Crystal record: CuIrNiAl (Pmmm)

This crystal was derived from MnRhNiGa (Pmmm; itself made from Ni2MnGa by substitution) by replacing Ga by Al, then replacing Rh by Ir, then replacing Mn by Cu.

How was it computed?
We optimised the atoms and lattice with plane-wave PBEsol in our DFT code, keeping the symmetry. For comparison we relaxed it with the hybrid HSE06 (our DFT code), the machine-learned potential PET-OMat-S and r2SCAN (VASP).

Computing times, on virtual CPUs of a shared AMD EPYC server
Method | k-points | One run
PBEsol (our DFT code) | 12×9×10 | 48 s on 1 CPU
MS-B86bl (VASP) | 12×9×10 | not given
r2SCAN (VASP) | 12×9×10 | not given
HSE06 (our DFT code) | 10×7×8 | 71 s on 2 CPUs
PET-OMat-S | n/a | under 1 s on 1 CPU
PBEsol+DMFT (w2dynamics) | 16×12×12 | not given
One run is the wall time to compute the 4-atom cell from scratch, at fixed geometry with those k-points, plus any analysis of its bands, orbitals and charges, which differs between methods. DMFT's k-points and times are for primitive cells, which can have fewer atoms, and one run covers its bands and all the iterations of its loop.

The properties listed below are for a state with no moment on Ni. The Fermi velocity is from interpolated bands, which at times puts it 10 to 20% too low. HSE06 tends to make a metal's bands too wide and its moments too large, so a GGA is often nearer to measurement. The density of states is a broadened average over interpolated bands, and can be 20% or more from the value at the Fermi level itself.

Where are the atoms?
The crystal is orthorhombic (Pmmm). Its primitive cell in JSON:
{"lattice_angstrom": [[2.9757, 0.0, 0.0], [0.0, 4.0762, 0.0], [0.0, 0.0, 4.0359]], "species": ["Cu", "Ni", "Al", "Ir"], "fractional": [[0.0, 0.0, 0.0], [0.5, 0.0, 0.5], [0.0, 0.5, 0.5], [0.5, 0.5, 0.0]]}

What does the calculation predict?
Property | PBEsol | HSE06 | PET-OMat-S | r2SCAN
Formation energy (eV/atom) | −0.378 | −0.447 | −0.394 | −0.425
Volume per atom (Å³) | 12.24 | 12.36 | 12.63 | 12.35
Bulk modulus (GPa) | 220 | 209 | 194 | 221
Density of states at E_F (states/eV per atom) | 0.43 | 0.30 | n/a | 0.43
Shear modulus (GPa) | 83 | 90 | 70 | 88
Debye temperature from elasticity (K) | 388 | 404 | 358 | 400
Highest phonon at Γ (cm⁻¹) | 373 | 366 | 357 | n/a
Mean Fermi velocity (10⁵ m/s) | 3.7 | 5.6 | n/a | 3.9

It has no band gap in PBEsol, and the states at the Fermi level are mainly Ni d and Ir d. It has none in HSE06 either. Dynamical mean-field theory (PBEsol+DMFT in w2dynamics; U = 8.5 eV and J = 0.93 eV on Ni d) describes the paramagnet at 600 K. Such results depend on U and J. The paramagnet is a Fermi liquid. It has a mass enhancement of 1.2 and no large unscreened d moment.

What is known of its stability?
At 0 K, PBEsol finds no imaginary vibration at the zone centre.